CrPd12Sn3 (P4/mmm)

CrPd12Sn3 was derived from CrNi12Sn3 (P4/mmm) by replacing Ni by Pd.

How was it computed?
We optimised the atoms and lattice with plane-wave PBEsol in VASP, keeping the symmetry. For comparison we relaxed it with the machine-learned potential SevenNet-l3i5.

Computing times, on virtual CPUs of a shared Intel Xeon server
Method | k-points | One run
PBEsol (VASP) | 9×9×2 | not given
r2SCAN (VASP) | 9×9×2 | not given
SevenNet-l3i5 | n/a | 1.3 s on 1 CPU
PBEsol+DMFT (w2dynamics) | 10×10×2 | 22 min on 16 CPUs
One run is the wall time to compute the 16-atom cell from scratch, at fixed geometry with those k-points, plus any analysis of its bands, orbitals and charges, which differs between methods. DMFT's k-points and times are for primitive cells, which can have fewer atoms, and one run covers its bands and all the iterations of its loop.

The density of states is a broadened average over interpolated bands, and can be 20% or more from the value at the Fermi level itself. The spins were started parallel, and another order may lie lower.

Where are the atoms?
Tetragonal, P4/mmm (No. 123), with a = 3.954 Å, c = 15.672 Å
Cr 1a (0, 0, 0)
Pd 1c (1/2, 1/2, 0), 1d (1/2, 1/2, 1/2), 2h (1/2, 1/2, 0.2456), 4i (0, 1/2, 0.1183), 4i (0, 1/2, 0.3725)
Sn 1b (0, 0, 1/2), 2g (0, 0, 0.2452)

What does the calculation predict?
Formation energy (eV/atom): PBEsol gives −0.405, SevenNet-l3i5 gives −0.404
Spin moment per atom (μB): PBEsol gives 0.17
Volume per atom (Å³): PBEsol gives 15.31, SevenNet-l3i5 gives 16.21
Bulk modulus (GPa): SevenNet-l3i5 gives 152
Density of states within 0.4 eV of E_F (states/eV per atom): PBEsol gives 0.65

It has no band gap in PBEsol, and the states at the Fermi level are mainly Pd d and Cr d. Dynamical mean-field theory (PBEsol+DMFT in w2dynamics; U = 4.5 eV and J = 0.7 eV on Cr d; U = 5.1 eV and J = 0.7 eV on Pd d) describes the paramagnet at 600 K. Such results depend on U and J. The paramagnet is a metal whose carriers scatter off the localised d electrons of Cr, so no mass enhancement is given. It has unscreened d moments of up to 4.1 μB.

What is known of its stability?
At 0 K, SevenNet-l3i5 finds no imaginary vibration in a supercell of 64 atoms.